Relaxed structures: HfSnSi2O8

One point defect at a time was put into HfSnSi2O8: O vacancy (2-fold site); Si vacancy (site 2 of 2); H interstitial. The perfect cell has 36 atoms. Its lattice was held, and the atoms relaxed.

A neutral O vacancy (2-fold site) in HfSnSi2O8 (I-4m2), 36-atom cell, relaxed in PBE (VASP):
35
Lattice="0 -6.6081 0 -6.6081 0 0 3.3041 3.3041 -9.0823" pbc="T T T"
Hf 3.242 -3.304 -9.053
Si 0.002 0 -9.077
O 1.16 -3.304 -8.682
O -1.209 0 -7.965
O 1.214 0 -7.966
Si -0.229 -3.304 -7.664
Sn -3.299 0 -7.571
O -3.294 -2.105 -7.184
O -3.294 2.105 -7.184
O -0.04 -2.083 -6.494
O -0.04 2.083 -6.494
Si -3.298 -3.304 -6.051
Hf 0.009 0 -6.055
O -4.51 0 -5.644
O -2.058 0 -5.621
O -4.503 -3.304 -4.942
O -2.099 -3.304 -4.93
Sn 0.01 -3.304 -4.6
Si -3.29 0 -4.541
O 0.054 -1.207 -4.124
O 0.054 1.207 -4.124
O -3.297 -1.225 -3.446
O -3.297 1.225 -3.446
Hf -3.302 -3.304 -3.021
Si 0.06 0 -3.005
O -5.368 -3.304 -2.597
O -1.23 -3.304 -2.593
O -1.17 0 -1.907
O -5.371 0 -1.824
Si 0.008 -3.304 -1.519
Sn -3.26 0 -1.524
O -3.31 -4.511 -1.111
O -3.31 -2.097 -1.111
O 0.012 -4.536 -0.417
O 0.012 -2.072 -0.417

A neutral H interstitial in HfSnSi2O8 (I-4m2), 36-atom cell, relaxed in PBE (VASP):
37
Lattice="0 -6.6081 0 -6.6081 0 0 3.3041 3.3041 -9.0823" pbc="T T T"
O -1.176 -3.241 -8.687
O 1.31 2.93 -8.468
H 1.375 1.917 -8.366
O -1.184 -0.009 -8.001
O 1.218 0.271 -8.047
Sn -3.262 -0.003 -7.588
Si -0.049 -3.287 -7.526
O -3.328 -2.111 -7.219
O -3.169 2.102 -7.19
O 0.126 -1.972 -6.63
O -0.13 2.109 -6.451
Si -3.286 -3.301 -6.077
Hf -0.01 0.032 -6.07
O -2.066 -0.045 -5.654
O 2.053 0.05 -5.671
O -4.507 -3.338 -4.982
O -2.091 -3.225 -4.953
Si -3.318 0.007 -4.607
Sn 0.006 -3.317 -4.499
O 0.005 -1.208 -4.174
O -0.046 1.19 -4.152
O -3.356 -1.235 -3.543
O -3.277 1.251 -3.54
Hf -3.295 -3.297 -3.067
Si -0.033 -0.014 -3.043
O -5.36 -3.355 -2.597
O -1.235 -3.274 -2.593
O -5.42 0.035 -1.946
O -1.199 -0.021 -1.882
Sn -3.329 -0.004 -1.671
Si 0.007 -3.297 -1.527
O -3.358 -2.107 -1.187
O -3.215 -4.527 -1.115
O -0.035 -4.537 -0.451
O 0.057 -2.043 -0.476
Si -3.313 -3.292 -0.055
Hf -6.492 -6.591 -0.03
